Hf3Sn3N8 (R-3m)

Hf3Sn3N8 was derived from Hf3Ge3N8 (R-3m; itself made from Ge3N4 by substitution) by replacing Ge by Sn.

How was it computed?
VASP relaxed the cell in PBEsol, with PBE PAW potentials (N, Sn_d, Hf_pv), a 520 eV cutoff, Gaussian smearing of 0.1 eV. A copy was also relaxed with the machine-learned potential MACE-MPA-0.

Computing times, on virtual CPUs of a shared server
Method | k-points | One run
PBEsol (VASP) | 7×7×7 | 1.9 min on 8 CPUs
MACE-MPA-0 | n/a | 1.1 s on 1 CPU
One run is the wall time to compute the 14-atom cell from scratch, at fixed geometry with those k-points, plus any analysis of its bands, orbitals and charges, which differs between methods.

Where are the atoms?
The crystal is trigonal (R-3m). Its primitive cell in extended XYZ format, in Å:
14
Lattice="3.1974 1.846 5.1909 -3.1974 1.846 5.1909 0 -3.692 5.1909" pbc="T T T"
N -1.696 0.979 6.552
N 0 1.958 9.02
N -1.696 -0.979 9.02
N 0 0 11.834
N 1.696 0.979 6.552
N 0 0 3.739
N 1.696 -0.979 9.02
N 0 -1.958 6.552
Sn 0 0 0
Sn 0 0 9.751
Sn 0 0 5.821
Hf 1.599 0.923 2.595
Hf 0 -1.846 2.595
Hf -1.599 0.923 2.595

Hf has 6 N at 2.17 to 2.18 Å.

What does the calculation predict?
Property | Method and value
Band gap (eV) | PBEsol gives 0.12
Formation energy (eV/atom) | PBEsol gives −0.854, MACE-MPA-0 gives −0.733
Volume per atom (Å³) | PBEsol gives 13.13, MACE-MPA-0 gives 13.51
Bulk modulus (GPa) | MACE-MPA-0 gives 161

The PBEsol gap is so narrow that the bands may be crossed or inverted.

What is known of its stability?
At 0 K, MACE-MPA-0 finds no imaginary vibration at the zone centre.